Relaxed structures: NbN

Biaxial strain was applied to NbN in the (0001) plane. Positive strain is tensile. The atoms and the rest of the lattice relaxed, so that the only stress is the imposed one.

NbN (P-6m2), -0.5% biaxial strain in the (0001) plane, relaxed in PBE (VASP):
{"group": "P-6m2", "cell": {"a": 2.945, "c": 2.886}, "sites": [["N", "1a", 0, 0, 0], ["Nb", "1d", "1/3", "2/3", 0.5]]}

NbN (P-6m2), +0.5% biaxial strain in the (0001) plane, relaxed in PBE (VASP):
{"group": "P-6m2", "cell": {"a": 2.974, "c": 2.876}, "sites": [["N", "1a", 0, 0, 0], ["Nb", "1d", "1/3", "2/3", 0.5]]}

NbN (P-6m2), +1% biaxial strain in the (0001) plane, relaxed in PBE (VASP):
{"group": "P-6m2", "cell": {"a": 2.989, "c": 2.871}, "sites": [["N", "1a", 0, 0, 0], ["Nb", "1d", "1/3", "2/3", 0.5]]}

NbN (P-6m2), +1% biaxial strain in the (0001) plane, other dimensions held, relaxed in PBE (VASP):
{"group": "P-6m2", "cell": {"a": 2.989, "c": 2.881}, "sites": [["N", "1a", 0, 0, 0], ["Nb", "1d", "1/3", "2/3", 0.5]]}
